Relaxed structures: Ti2CN

One point defect at a time was put into Ti2CN: C vacancy; N vacancy; Ti vacancy. The perfect cell has 28 atoms. Its lattice was held, and the atoms relaxed.

A neutral C vacancy in Ti2CN (R-3m), 28-atom cell, relaxed in LDA (VASP):
{"group": "R-3", "cell": {"a": 7.892, "c": 14.638}, "sites": [["C", "18f", 0.0492, 0.8085, 0.6668], ["N", "3b", 0, 0, 0.5], ["N", "18f", 0.0463, 0.8081, 0.1664], ["Ti", "6c", 0, 0, 0.2507], ["Ti", "18f", 0.0455, 0.8074, 0.4153], ["Ti", "18f", 0.0465, 0.7986, 0.9126]]}

A neutral N vacancy in Ti2CN (R-3m), 28-atom cell, relaxed in LDA (VASP):
{"group": "R-3", "cell": {"a": 7.892, "c": 14.638}, "sites": [["C", "3b", 0, 0, 0.5], ["C", "18f", 0.047, 0.809, 0.1662], ["N", "18f", 0.0482, 0.8088, 0.6667], ["Ti", "6c", 0, 0, 0.2499], ["Ti", "18f", 0.0444, 0.8069, 0.4162], ["Ti", "18f", 0.0473, 0.7997, 0.9141]]}

A neutral Ti vacancy in Ti2CN (R-3m), 28-atom cell, relaxed in LDA (VASP):
{"group": "R3", "cell": {"a": 7.892, "c": 14.638}, "sites": [["C", "3a", 0, 0, 0.0013], ["C", "9b", 0.0454, 0.808, 0.6664], ["C", "9b", 0.1375, 0.421, 0.0011], ["N", "3a", 0, 0, 0.4979], ["N", "9b", 0.0497, 0.8008, 0.1634], ["N", "9b", 0.1402, 0.429, 0.5008], ["Ti", "3a", 0, 0, 0.75], ["Ti", "9b", 0.0489, 0.8149, 0.4135], ["Ti", "9b", 0.0497, 0.8067, 0.9173], ["Ti", "9b", 0.1389, 0.4222, 0.25], ["Ti", "9b", 0.1488, 0.4332, 0.7543]]}
